Relaxed structures: Ga2NAs

A uniaxial stress strained Ga2NAs along [11-20]. Positive strain is tensile. Indices refer to the conventional cell of the ordered crystal (P3m1). The atoms and the rest of the lattice relaxed, so that the only stress is the imposed one.

Ga2NAs (P3m1), -1% uniaxial strain along [11-20], relaxed in PBE (VASP):
{"group": "Cm", "cell": {"a": 6.312, "b": 3.593, "c": 6.107, "beta": 90.03}, "sites": [["As", "2a", 0.1643, 0.5, 0.3672], ["Ga", "2a", 0.1682, 0.5, 0.9581], ["Ga", "2a", 0.3336, 0, 0.55], ["N", "2a", 0.334, 0, 0.8727]]}

Ga2NAs (P3m1), +1% uniaxial strain along [11-20], relaxed in PBE (VASP):
{"group": "Cm", "cell": {"a": 6.265, "b": 3.666, "c": 6.087, "beta": 90.01}, "sites": [["As", "2a", 0.3312, 0, 0.3682], ["Ga", "2a", 0.167, 0.5, 0.549], ["Ga", "2a", 0.3346, 0, 0.9579], ["N", "2a", 0.1672, 0.5, 0.8728]]}

Ga2NAs (P3m1), +2% uniaxial strain along [11-20], relaxed in PBE (VASP):
{"group": "Cm", "cell": {"a": 6.241, "b": 3.702, "c": 6.079, "beta": 90.08}, "sites": [["As", "2a", 0.3284, 0, 0.3686], ["Ga", "2a", 0.167, 0.5, 0.5486], ["Ga", "2a", 0.3365, 0, 0.958], ["N", "2a", 0.1681, 0.5, 0.8728]]}

Ga2NAs (P3m1), +2% uniaxial strain along [11-20], other dimensions held, relaxed in PBE (VASP):
{"group": "Cm", "cell": {"a": 6.286, "b": 3.702, "c": 6.099, "beta": 90.0}, "sites": [["As", "2a", 0.33, 0, 0.3691], ["Ga", "2a", 0.1669, 0.5, 0.5486], ["Ga", "2a", 0.3357, 0, 0.958], ["N", "2a", 0.1675, 0.5, 0.8723]]}
